Relaxed structures: Cu2TlAlSeS3

In Cu2TlAlSeS3, every Tl atom was replaced by Ga or In. Each began in the structure of Cu2TlAlSeS3, and the atoms and the lattice relaxed within its symmetry.

Cu2TlAlSeS3 (P1), relaxed in GAM (VASP):
8
Lattice="-2.8418 2.8174 5.6313 2.8454 -2.8609 5.6548 2.8273 2.8465 -5.653" pbc="T T T"
S 1.581 1.49 -1.551
Tl 0.02 0.031 -0.014
Cu 2.744 2.746 0.121
S 1.432 4.105 1.522
Cu 2.951 -0.08 2.763
Al -0.047 2.898 2.768
Se 1.246 1.316 4.096
S 1.396 -1.272 7.184

Cu2TlAlSeS3 (P1), relaxed in r2SCAN+rVV10+SOC (our DFT code):
8
Lattice="-2.7484 2.736 5.4767 2.7578 -2.7689 5.4978 2.7345 2.7551 -5.4931" pbc="T T T"
S 1.501 1.493 -1.491
Tl 0.026 0.035 0.006
Cu 2.664 2.67 0.088
S 1.45 4 1.472
Cu 2.839 -0.067 2.682
Al -0.037 2.797 2.706
Se 1.236 1.23 4.003
S 1.292 -1.253 6.973

Cu2TlAlSeS3 (P1), relaxed in HISS (our DFT code):
8
Lattice="-2.7588 2.7515 5.4822 2.7784 -2.7768 5.5045 2.7518 2.7699 -5.4947" pbc="T T T"
S 1.5 1.441 -1.469
Tl 0.019 0.029 -0.002
Cu 2.693 2.698 0.09
S 1.405 4.044 1.466
Cu 2.858 -0.06 2.693
Al -0.031 2.813 2.709
Se 1.261 1.29 4.018
S 1.371 -1.264 6.969

Cu2GaAlSeS3 (P1), relaxed in PBEsol (our DFT code):
8
Lattice="-2.6597 2.6647 5.2981 2.682 -2.6729 5.3133 2.6592 2.6725 -5.3021" pbc="T T T"
S 1.346 1.361 -1.329
Ga 0.028 0.044 0.015
Cu 2.597 2.612 0.088
Cu 2.761 -0.068 2.588
Al -0.032 2.721 2.621
Se 1.332 1.292 3.967
S 1.35 -1.315 6.645
S -1.326 1.343 6.64

Cu2GaAlSeS3 (P1), relaxed in GAM (VASP):
8
Lattice="-2.7545 2.7535 5.381 2.7854 -2.7629 5.4007 2.7535 2.7619 -5.3855" pbc="T T T"
S 1.408 1.326 -1.365
Ga 0.03 0.046 0.016
Cu 2.684 2.691 0.092
S 1.298 4.136 1.371
Cu 2.871 -0.07 2.634
Al -0.033 2.815 2.659
Se 1.37 1.409 4.024
S 1.494 -1.339 6.763

Cu2GaAlSeS3 (P1), relaxed in HISS (our DFT code):
8
Lattice="-2.6928 2.6964 5.2834 2.7268 -2.7026 5.3032 2.6921 2.702 -5.2863" pbc="T T T"
S 1.361 1.311 -1.325
Ga 0.029 0.04 0.016
Cu 2.643 2.645 0.08
S 1.288 4.062 1.336
Cu 2.792 -0.06 2.591
Al -0.028 2.747 2.617
Se 1.358 1.37 3.962
S 1.445 -1.328 6.63

Cu2GaAlSeS3 (P1), relaxed in LDA (CP2K):
8
Lattice="-2.6408 2.6456 5.2579 2.6611 -2.6539 5.272 2.6403 2.6535 -5.2618" pbc="T T T"
S 1.339 1.353 -1.321
Ga 0.029 0.045 0.016
Cu 2.579 2.594 0.084
Cu 2.737 -0.067 2.568
Al -0.033 2.701 2.601
Se 1.319 1.283 3.934
S 1.337 -1.304 6.596
S -1.316 1.328 6.591

Cu2InAlSeS3 (P1), relaxed in GAM (VASP):
8
Lattice="-2.8095 2.799 5.5468 2.8245 -2.8263 5.5677 2.8035 2.8204 -5.5603" pbc="T T T"
S 1.514 1.418 -1.482
In 0.029 0.043 0.006
Cu 2.724 2.735 0.104
S 1.375 4.125 1.465
Cu 2.923 -0.07 2.722
Al -0.037 2.868 2.734
Se 1.297 1.363 4.079
S 1.441 -1.296 7.032

Cu2InAlSeS3 (P1), relaxed in r2SCAN+rVV10+SOC (our DFT code):
8
Lattice="-2.7235 2.7215 5.444 2.7361 -2.7448 5.4619 2.7139 2.7352 -5.4556" pbc="T T T"
S 1.454 1.441 -1.451
In 0.031 0.043 0.016
Cu 2.64 2.656 0.084
S 1.403 4.011 1.436
Cu 2.816 -0.064 2.659
Al -0.032 2.777 2.694
Se 1.266 1.263 4.011
S 1.322 -1.268 6.899

Cu2InAlSeS3 (P1), relaxed in HISS (our DFT code):
8
Lattice="-2.7437 2.7406 5.4471 2.7639 -2.7612 5.4674 2.7371 2.7547 -5.4573" pbc="T T T"
S 1.463 1.403 -1.441
In 0.029 0.039 0.012
Cu 2.678 2.686 0.08
S 1.369 4.047 1.434
Cu 2.836 -0.059 2.674
Al -0.031 2.795 2.695
Se 1.286 1.318 4.018
S 1.39 -1.282 6.898
